Relaxed structures: YCuAs2

In YCuAs2, one As atom in 16 (4-fold site) was replaced by Al, Si or Sb. All runs used one cell of 32 atoms, in which the atoms and the lattice relaxed.

YCuAs2 (C2/m), relaxed in r2SCAN+rVV10:
{"group": "C2/m", "cell": {"a": 5.464, "b": 5.469, "c": 10.282, "beta": 105.39}, "sites": [["As", "4e", 0.25, 0.25, 0], ["As", "4i", 0.1715, 0.5, 0.3427], ["Cu", "4h", 0, 0.2501, 0.5], ["Y", "4i", 0.1186, 0, 0.2368]]}

YCuAs2 (started in C2/m), relaxed in HSE06:
{"group": "Fmmm", "cell": {"a": 5.475, "b": 5.475, "c": 19.991}, "sites": [["As", "8e", 0.25, 0.25, 0], ["As", "8i", 0, 0, 0.1699], ["Cu", "8f", 0.25, 0.25, 0.25], ["Y", "8i", 0, 0, 0.3814]]}

Al substituting for As (4-fold site) in YCuAs2 (C2/m), 1 in 16, relaxed in r2SCAN (doubtful: the cells may differ in a second way, such as a distortion that only some of them made, so their differences needn't come from the stated change):
32
Lattice="0.0032 -7.8765 0.0031 7.8765 -0.0032 -0.0031 -1.9722 -1.9722 9.7457" pbc="T T T"
As 1.97 -7.787 0.023
As 0.093 -5.91 0.023
As 3.851 -5.895 0.022
As 1.985 -4.029 0.022
Y 0 -7.88 2.288
Y 3.946 -7.884 2.268
Y -0.004 -3.934 2.268
Y 3.942 -3.938 2.333
As 1.992 -5.888 3.398
As 5.897 -5.895 3.359
As 1.985 -1.983 3.359
As 5.894 -1.986 3.364
Cu 1.965 -7.885 4.852
Cu 5.916 -7.879 4.85
Cu 3.957 -5.997 4.914
Cu -0.005 -5.914 4.852
Cu 1.882 -3.923 4.914
Cu 5.983 -3.943 4.91
Cu 0.001 -1.964 4.85
Cu 3.937 -1.897 4.91
Al 3.934 -3.945 6.191
As -0.001 -7.881 6.406
As 3.941 -7.887 6.443
As -0.007 -3.939 6.443
Y 1.915 -5.964 7.437
Y 5.96 -5.97 7.456
Y 1.91 -1.92 7.456
Y 5.961 -1.919 7.452
As 3.922 -5.825 9.718
As 2.055 -3.957 9.718
As 5.806 -3.942 9.715
As 3.938 -2.073 9.715

Al substituting for As (4-fold site) in YCuAs2 (C2/m), 1 in 16, relaxed in PBEsol (doubtful: the cells may differ in a second way, such as a distortion that only some of them made, so their differences needn't come from the stated change):
32
Lattice="0.0033 -7.8109 0.001 7.8109 -0.0033 -0.001 -1.9531 -1.9531 9.5521" pbc="T T T"
As 1.954 -7.764 0.018
As 0.05 -5.86 0.018
As 3.859 -5.848 0.02
As 1.966 -3.955 0.02
Y 3.913 -7.817 2.241
Y -0.002 -3.902 2.241
Y -0.001 -7.815 2.256
Y 3.91 -3.905 2.3
As 1.973 -5.842 3.295
As 5.849 -5.846 3.27
As 1.968 -1.965 3.27
As 5.847 -1.967 3.273
Cu 1.953 -7.817 4.757
Cu 5.865 -7.812 4.758
Cu -0.003 -5.862 4.757
Cu 3.919 -5.929 4.809
Cu 1.885 -3.895 4.809
Cu 5.925 -3.909 4.806
Cu 0.002 -1.949 4.758
Cu 3.905 -1.889 4.806
Al 3.906 -3.908 6.149
As 0 -7.814 6.299
As 3.909 -7.817 6.337
As -0.003 -3.905 6.337
Y 1.9 -5.914 7.273
Y 5.914 -5.918 7.29
Y 1.896 -1.9 7.29
Y 5.913 -1.901 7.289
As 3.895 -5.813 9.522
As 2.001 -3.92 9.522
As 5.803 -3.907 9.52
As 3.907 -2.011 9.52

Al substituting for As (4-fold site) in YCuAs2 (C2/m), 1 in 16, relaxed in r2SCAN+rVV10 (doubtful: the cells may differ in a second way, such as a distortion that only some of them made, so their differences needn't come from the stated change):
32
Lattice="0.0025 -7.8464 0.003 7.8464 -0.0025 -0.003 -1.9647 -1.9647 9.6974" pbc="T T T"
As 1.963 -7.767 0.022
As 0.082 -5.885 0.022
As 3.845 -5.874 0.021
As 1.975 -4.003 0.021
Y 3.93 -7.853 2.263
Y -0.001 -7.85 2.279
Y -0.004 -3.919 2.263
Y 3.926 -3.923 2.323
As 5.874 -5.872 3.338
As 1.977 -1.975 3.338
As 5.872 -1.977 3.342
As 1.983 -5.866 3.374
Cu 1.958 -7.855 4.829
Cu 5.891 -7.848 4.827
Cu -0.006 -5.891 4.829
Cu 0.001 -1.957 4.827
Cu 3.94 -5.969 4.889
Cu 1.88 -3.909 4.889
Cu 5.956 -3.926 4.885
Cu 3.922 -1.893 4.885
Al 3.919 -3.929 6.178
As -0.002 -7.851 6.376
As 3.925 -7.856 6.414
As -0.007 -3.923 6.414
Y 1.908 -5.941 7.397
Y 5.936 -5.945 7.414
Y 1.904 -1.913 7.414
Y 5.937 -1.912 7.412
As 3.909 -5.81 9.669
As 2.039 -3.94 9.669
As 5.794 -3.928 9.667
As 3.92 -2.055 9.667

Al substituting for As (4-fold site) in YCuAs2 (C2/m), 1 in 16, relaxed in HSE06 (doubtful: the cells may differ in a second way, such as a distortion that only some of them made, so their differences needn't come from the stated change):
32
Lattice="0.0015 -7.8877 0.0031 7.8877 -0.0015 -0.0031 -1.9753 -1.9753 9.7162" pbc="T T T"
As 1.968 -7.782 0.027
As 0.107 -5.921 0.027
As 3.84 -5.902 0.022
As 1.987 -4.049 0.022
Y -0.003 -7.892 2.287
Y 3.951 -7.895 2.264
Y -0.006 -3.938 2.264
Y 3.947 -3.942 2.314
As 5.899 -5.897 3.32
As 1.992 -1.99 3.32
As 5.899 -1.99 3.315
As 1.998 -5.891 3.357
Cu 1.967 -7.896 4.836
Cu 5.922 -7.89 4.834
Cu -0.007 -5.922 4.836
Cu -0.001 -1.967 4.834
Cu 3.959 -6.014 4.901
Cu 1.875 -3.931 4.901
Cu 5.997 -3.943 4.897
Cu 3.946 -1.892 4.897
Al 3.937 -3.952 6.213
As -0.004 -7.893 6.418
As 3.946 -7.898 6.461
As -0.009 -3.943 6.461
Y 1.908 -5.981 7.414
Y 5.976 -5.987 7.434
Y 1.902 -1.913 7.434
Y 5.979 -1.91 7.432
As 3.926 -5.819 9.68
As 2.07 -3.963 9.68
As 5.804 -3.943 9.68
As 3.946 -2.085 9.68

Si substituting for As (4-fold site) in YCuAs2 (C2/m), 1 in 16, relaxed in r2SCAN (doubtful: the cells may differ in a second way, such as a distortion that only some of them made, so their differences needn't come from the stated change):
32
Lattice="-0.0009 -7.7609 0.0002 7.7609 0.0009 -0.0002 -1.9408 -1.9408 9.9709" pbc="T T T"
As 4.009 -5.847 0.007
As 1.913 -3.751 0.007
As 5.777 -3.764 0.006
As 3.996 -1.983 0.006
Y -0.017 -7.777 2.366
Y 3.865 -7.774 2.379
Y -0.014 -3.896 2.379
Y 3.866 -3.894 2.412
As 1.925 -5.835 3.427
As 5.808 -5.835 3.429
As 1.925 -1.952 3.429
As 5.808 -1.952 3.427
Cu 1.912 -7.776 4.98
Cu 5.814 -7.775 4.979
Cu -0.016 -5.848 4.98
Cu 3.864 -5.799 5.021
Cu 1.961 -3.897 5.021
Cu 5.764 -3.897 5.021
Cu 3.863 -1.996 5.021
Cu -0.015 -1.946 4.979
As 3.865 -7.775 6.521
As -0.015 -3.895 6.521
Si 3.864 -3.896 6.457
As -0.015 -7.775 6.566
Y 1.933 -5.827 7.582
Y 5.803 -5.826 7.585
Y 1.934 -1.957 7.585
Y 5.802 -1.958 7.575
As -0.041 -9.584 9.968
As 3.846 -9.574 9.967
As -1.824 -7.801 9.968
As -1.814 -3.914 9.967

Si substituting for As (4-fold site) in YCuAs2 (C2/m), 1 in 16, relaxed in PBEsol (doubtful: the cells may differ in a second way, such as a distortion that only some of them made, so their differences needn't come from the stated change):
32
Lattice="-0.0091 -7.7105 -0.001 7.7105 0.0091 0.001 -1.9286 -1.9286 9.7476" pbc="T T T"
As 3.943 -5.793 0.006
As 1.909 -3.759 0.006
As 5.753 -3.761 0.004
As 3.941 -1.948 0.004
Y -0.021 -7.722 2.323
Y 3.834 -7.716 2.336
Y -0.014 -3.867 2.336
Y 3.84 -3.861 2.365
As 1.91 -5.791 3.33
As 5.767 -5.787 3.331
As 1.914 -1.934 3.331
As 5.772 -1.93 3.329
Cu 1.897 -7.72 4.871
Cu 5.771 -7.715 4.87
Cu -0.018 -5.805 4.871
Cu 3.836 -5.767 4.901
Cu 1.934 -3.865 4.901
Cu 5.74 -3.861 4.9
Cu 3.841 -1.961 4.9
Cu -0.014 -1.931 4.87
Si 3.838 -3.863 6.329
As -0.02 -7.721 6.443
As 3.835 -7.718 6.405
As -0.016 -3.866 6.405
Y 1.917 -5.785 7.403
Y 5.763 -5.781 7.406
Y 1.921 -1.939 7.406
Y 5.767 -1.935 7.401
As -0.031 -9.55 9.744
As 3.824 -9.54 9.744
As -1.849 -7.732 9.744
As -1.838 -3.877 9.744

Si substituting for As (4-fold site) in YCuAs2 (C2/m), 1 in 16, relaxed in r2SCAN+rVV10 (doubtful: the cells may differ in a second way, such as a distortion that only some of them made, so their differences needn't come from the stated change):
32
Lattice="-0.0013 -7.7353 0.0001 7.7353 0.0013 -0.0001 -1.9343 -1.9343 9.916" pbc="T T T"
As 3.989 -5.826 0.007
As 5.764 -3.751 0.006
As 1.908 -3.745 0.007
As 3.983 -1.97 0.006
Y -0.018 -7.751 2.353
Y 3.851 -7.748 2.369
Y -0.014 -3.883 2.369
Y 3.853 -3.881 2.398
As 1.918 -5.816 3.404
As 5.788 -5.816 3.406
As 1.918 -1.946 3.406
As 5.789 -1.945 3.404
Cu 1.905 -7.75 4.953
Cu 5.794 -7.75 4.952
Cu -0.016 -5.829 4.953
Cu 3.85 -5.781 4.991
Cu 1.953 -3.884 4.991
Cu 5.747 -3.883 4.991
Cu 3.851 -1.987 4.991
Cu -0.016 -1.94 4.952
Si 3.851 -3.883 6.426
As -0.015 -7.749 6.534
As 3.852 -7.749 6.489
As -0.015 -3.882 6.489
Y 1.926 -5.808 7.541
Y 5.783 -5.808 7.541
Y 1.926 -1.951 7.541
Y 5.783 -1.951 7.534
As -0.034 -9.552 9.913
As 3.834 -9.547 9.913
As -1.818 -7.768 9.913
As -1.813 -3.9 9.913

Si substituting for As (4-fold site) in YCuAs2 (C2/m), 1 in 16, relaxed in HSE06 (doubtful: the cells may differ in a second way, such as a distortion that only some of them made, so their differences needn't come from the stated change):
32
Lattice="0.0156 -7.753 -0.0004 7.753 -0.0156 0.0004 -1.9338 -1.9338 9.9959" pbc="T T T"
As 4.024 -5.856 0.008
As 5.775 -3.757 0.008
As 1.912 -3.745 0.008
As 4.011 -1.994 0.008
Y -0.001 -7.769 2.375
Y 3.877 -7.775 2.393
Y -0.006 -3.892 2.393
Y 3.87 -3.898 2.426
As 1.933 -5.836 3.406
As 5.814 -5.843 3.408
As 1.925 -1.955 3.408
As 5.807 -1.962 3.406
Cu 1.929 -7.772 4.993
Cu 5.822 -7.78 4.993
Cu -0.004 -5.84 4.993
Cu 3.87 -5.811 5.025
Cu 1.957 -3.898 5.025
Cu 5.776 -3.904 5.025
Cu 3.865 -1.992 5.025
Cu -0.012 -1.946 4.993
Si 3.867 -3.901 6.498
As 0.001 -7.767 6.613
As 3.877 -7.776 6.569
As -0.007 -3.891 6.569
Y 1.942 -5.826 7.6
Y 5.81 -5.834 7.6
Y 1.935 -1.958 7.6
Y 5.802 -1.967 7.593
As -0.023 -9.559 9.993
As 3.855 -9.564 9.993
As -1.791 -7.791 9.993
As -1.796 -3.914 9.993

Sb substituting for As (4-fold site) in YCuAs2 (C2/m), 1 in 16, relaxed in r2SCAN (doubtful: the cells may differ in a second way, such as a distortion that only some of them made, so their differences needn't come from the stated change):
32
Lattice="-0.0305 -7.8233 -0.0001 7.8233 0.0305 0.0001 -1.9633 -1.9633 9.9916" pbc="T T T"
As 1.845 -7.74 0.015
As 5.843 -7.635 0.001
As 0.053 -5.948 0.015
As 4.056 -5.838 0.029
As 5.768 -3.813 0.016
As 1.954 -3.737 0.029
As 0.158 -1.95 0.001
As 3.98 -2.025 0.016
Y 3.872 -7.82 2.346
Y -0.027 -3.921 2.346
Y -0.049 -7.842 2.383
Y 3.883 -3.91 2.436
As 1.903 -5.89 3.41
As 5.844 -5.87 3.423
As 1.923 -1.949 3.423
As 5.86 -1.932 3.416
Cu 3.866 -5.983 4.933
Cu 1.809 -3.927 4.933
Cu 5.953 -3.9 4.937
Cu 3.893 -1.84 4.937
Cu 1.911 -7.831 4.996
Cu 5.82 -7.814 4.997
Cu -0.038 -5.882 4.996
Cu -0.021 -1.973 4.997
Sb 3.88 -3.913 6.529
As -0.044 -7.837 6.553
As 3.867 -7.819 6.591
As -0.026 -3.926 6.591
Y 1.877 -5.916 7.632
Y 5.886 -1.907 7.618
Y 5.878 -5.896 7.677
Y 1.897 -1.915 7.677

Sb substituting for As (4-fold site) in YCuAs2 (C2/m), 1 in 16, relaxed in PBEsol (doubtful: the cells may differ in a second way, such as a distortion that only some of them made, so their differences needn't come from the stated change):
32
Lattice="-0.0169 -7.7617 -0.0011 7.7617 0.0169 0.0011 -1.9433 -1.9433 9.7763" pbc="T T T"
As 1.88 -7.712 0.016
As 0.033 -5.865 0.016
As 3.974 -5.797 0.028
As 1.947 -3.77 0.028
As 5.763 -3.82 0.011
As 3.925 -1.982 0.011
Y -0.028 -7.773 2.332
Y 3.858 -7.762 2.311
Y -0.017 -3.886 2.311
Y 3.865 -3.88 2.383
As 1.906 -5.838 3.318
As 5.812 -5.828 3.324
As 1.917 -1.933 3.324
As 5.821 -1.923 3.323
Cu 3.855 -5.926 4.833
Cu 1.819 -3.889 4.833
Cu 5.905 -3.876 4.836
Cu 3.869 -1.84 4.836
Cu 1.914 -7.768 4.886
Cu 5.792 -7.756 4.888
Cu -0.023 -5.83 4.886
Cu -0.012 -1.953 4.888
As -0.026 -7.771 6.426
Sb 3.861 -3.884 6.429
As 3.854 -7.761 6.472
As -0.016 -3.891 6.472
Y 1.875 -5.87 7.462
Y 5.846 -5.859 7.492
Y 1.886 -1.899 7.492
Y 5.851 -1.893 7.455
As 3.868 -9.588 9.774
As -1.843 -3.877 9.774

Sb substituting for As (4-fold site) in YCuAs2 (C2/m), 1 in 16, relaxed in r2SCAN+rVV10 (doubtful: the cells may differ in a second way, such as a distortion that only some of them made, so their differences needn't come from the stated change):
32
Lattice="-0.0325 -7.7969 -0.0001 7.7969 0.0325 0.0001 -1.9572 -1.9572 9.9341" pbc="T T T"
As 1.845 -7.712 0.015
As 5.822 -7.614 0
As 0.053 -5.919 0.015
As 4.034 -5.817 0.029
As 5.755 -3.798 0.015
As 1.948 -3.73 0.029
As 3.966 -2.009 0.015
As 0.15 -1.943 0
Y 3.856 -7.793 2.336
Y -0.029 -3.908 2.336
Y -0.051 -7.815 2.368
Y 3.869 -3.896 2.422
As 1.895 -5.87 3.388
As 5.822 -5.849 3.4
As 1.915 -1.942 3.4
As 5.84 -1.925 3.393
Cu 3.851 -5.96 4.906
Cu 1.804 -3.913 4.906
Cu 5.929 -3.886 4.909
Cu 3.879 -1.835 4.909
Cu 1.901 -7.805 4.967
Cu 5.799 -7.786 4.968
Cu -0.04 -5.864 4.967
Cu -0.022 -1.966 4.968
As -0.046 -7.81 6.519
Sb 3.866 -3.899 6.497
As 3.851 -7.792 6.557
As -0.028 -3.913 6.557
Y 1.869 -5.895 7.587
Y 5.855 -5.875 7.629
Y 1.89 -1.909 7.629
Y 5.865 -1.899 7.575
